Relaxed structures: MnFe6

Films of MnFe6 with (100) faces were cut to different thicknesses. Each has the bulk's composition, and bare surfaces. Indices refer to the conventional cell of the ordered crystal (C2/m). On the cubic axes of the simpler crystal in which Mn and Fe aren't told apart, (100) is of the type {210}. The in-plane lattice was held at the bulk's, and all atoms relaxed.

MnFe6 (C2/m), spin-polarized, relaxed in PBEsol (Quantum ESPRESSO):
{"group": "C2/m", "cell": {"a": 8.821, "b": 2.778, "c": 6.252, "beta": 98.08}, "sites": [["Fe", "4i", 0.0709, 0, 0.2156], ["Fe", "4i", 0.1433, 0.5, 0.9285], ["Fe", "4i", 0.2136, 0, 0.6415], ["Mn", "2d", 0, 0.5, 0.5]]}

The (100) surface of MnFe6 (C2/m), 4.4 Å film, spin-polarized, relaxed in PBEsol (Quantum ESPRESSO):
7
Lattice="2.7781 0 0 0 6.253 0 0 0 16.7327" pbc="T T F"
Fe 1.389 1.957 6.567
Fe 0 0.058 7.146
Fe 1.389 4.389 7.703
Mn 0 2.505 8.366
Fe 1.389 0.621 9.029
Fe 0 4.952 9.587
Fe 1.389 3.053 10.165

The (100) surface of MnFe6 (C2/m), 8.7 Å film, spin-polarized, relaxed in PBEsol (Quantum ESPRESSO):
14
Lattice="2.7781 0 0 0 6.253 0 0 0 21.0939" pbc="T T F"
Fe 1.389 2.032 6.604
Fe 0 0.06 7.077
Fe 1.389 4.39 7.683
Mn 0 2.524 8.433
Fe 1.389 0.632 8.959
Fe 0 5 9.6
Fe 1.389 3.137 10.249
Fe 0 1.251 10.844
Fe 1.389 5.642 11.494
Fe 0 3.757 12.135
Mn 1.389 1.865 12.661
Fe 0 6.251 13.411
Fe 1.389 4.328 14.017
Fe 0 2.357 14.49

The (100) surface of MnFe6 (C2/m), 13.1 Å film, spin-polarized, relaxed in PBEsol (Quantum ESPRESSO):
21
Lattice="2.7781 0 0 0 6.253 0 0 0 25.4551" pbc="T T F"
Fe 1.389 2.034 6.602
Fe 0 0.069 7.075
Fe 1.389 4.395 7.669
Mn 0 2.525 8.428
Fe 1.389 0.638 8.965
Fe 0 4.997 9.579
Fe 1.389 3.131 10.252
Fe 0 1.259 10.867
Fe 1.389 5.63 11.46
Fe 0 3.754 12.121
Mn 1.389 1.884 12.728
Fe 0 0.013 13.335
Fe 1.389 4.391 13.995
Fe 0 2.509 14.588
Fe 1.389 0.636 15.203
Fe 0 5.023 15.876
Fe 1.389 3.13 16.49
Mn 0 1.242 17.027
Fe 1.389 5.626 17.786
Fe 0 3.698 18.38
Fe 1.389 1.733 18.853
